Relaxed structures: Ca5OSe4

Hydrostatic pressure was applied to Ca5OSe4. The atoms and the lattice relaxed at each pressure.

Ca5OSe4 (I4/mmm), at 2 GPa, relaxed in PBEsol (Quantum ESPRESSO):
{"group": "I4/mmm", "cell": {"a": 4.019, "c": 27.805}, "sites": [["Ca", "2a", 0, 0, 0], ["Ca", "4e", 0, 0, 0.2003], ["Ca", "4e", 0, 0, 0.4157], ["O", "2b", 0, 0, 0.5], ["Se", "4e", 0, 0, 0.097], ["Se", "4e", 0, 0, 0.305]]}

Ca5OSe4 (I4/mmm), at 4 GPa, relaxed in PBEsol (Quantum ESPRESSO):
{"group": "I4/mmm", "cell": {"a": 3.978, "c": 27.544}, "sites": [["Ca", "2a", 0, 0, 0], ["Ca", "4e", 0, 0, 0.2005], ["Ca", "4e", 0, 0, 0.4153], ["O", "2b", 0, 0, 0.5], ["Se", "4e", 0, 0, 0.0975], ["Se", "4e", 0, 0, 0.3052]]}

Ca5OSe4 (I4/mmm), at 8 GPa, relaxed in PBEsol (Quantum ESPRESSO):
{"group": "I4/mmm", "cell": {"a": 3.908, "c": 27.109}, "sites": [["Ca", "2a", 0, 0, 0], ["Ca", "4e", 0, 0, 0.2009], ["Ca", "4e", 0, 0, 0.4147], ["O", "2b", 0, 0, 0.5], ["Se", "4e", 0, 0, 0.0982], ["Se", "4e", 0, 0, 0.3055]]}
